Relaxed structures: Sr2HfTiO6

Hydrostatic pressure was applied to Sr2HfTiO6. The atoms and the lattice relaxed at each pressure.

Sr2HfTiO6 (P4/mmm), at 5 GPa, relaxed in PBE (Quantum ESPRESSO):
{"group": "P4/mmm", "cell": {"a": 5.653, "c": 4.03}, "sites": [["Hf", "1a", 0, 0, 0], ["O", "1b", 0, 0, 0.5], ["O", "1d", 0.5, 0.5, 0.5], ["O", "4j", 0.2571, 0.2571, 0], ["Sr", "2e", 0, 0.5, 0.5], ["Ti", "1c", 0.5, 0.5, 0]]}

Sr2HfTiO6 (P4/mmm), at 10 GPa, relaxed in PBE (Quantum ESPRESSO):
{"group": "P4/mmm", "cell": {"a": 5.605, "c": 3.995}, "sites": [["Hf", "1a", 0, 0, 0], ["O", "1b", 0, 0, 0.5], ["O", "1d", 0.5, 0.5, 0.5], ["O", "4j", 0.2572, 0.2572, 0], ["Sr", "2e", 0, 0.5, 0.5], ["Ti", "1c", 0.5, 0.5, 0]]}

Sr2HfTiO6 (P4/mmm), at 15 GPa, relaxed in PBE (Quantum ESPRESSO):
{"group": "P4/mmm", "cell": {"a": 5.562, "c": 3.964}, "sites": [["Hf", "1a", 0, 0, 0], ["O", "1b", 0, 0, 0.5], ["O", "1d", 0.5, 0.5, 0.5], ["O", "4j", 0.2573, 0.2573, 0], ["Sr", "2e", 0, 0.5, 0.5], ["Ti", "1c", 0.5, 0.5, 0]]}

Sr2HfTiO6 (P4/mmm), at 20 GPa, relaxed in PBE (Quantum ESPRESSO):
{"group": "P4/mmm", "cell": {"a": 5.524, "c": 3.936}, "sites": [["Hf", "1a", 0, 0, 0], ["O", "1b", 0, 0, 0.5], ["O", "1d", 0.5, 0.5, 0.5], ["O", "4j", 0.2573, 0.2573, 0], ["Sr", "2e", 0, 0.5, 0.5], ["Ti", "1c", 0.5, 0.5, 0]]}
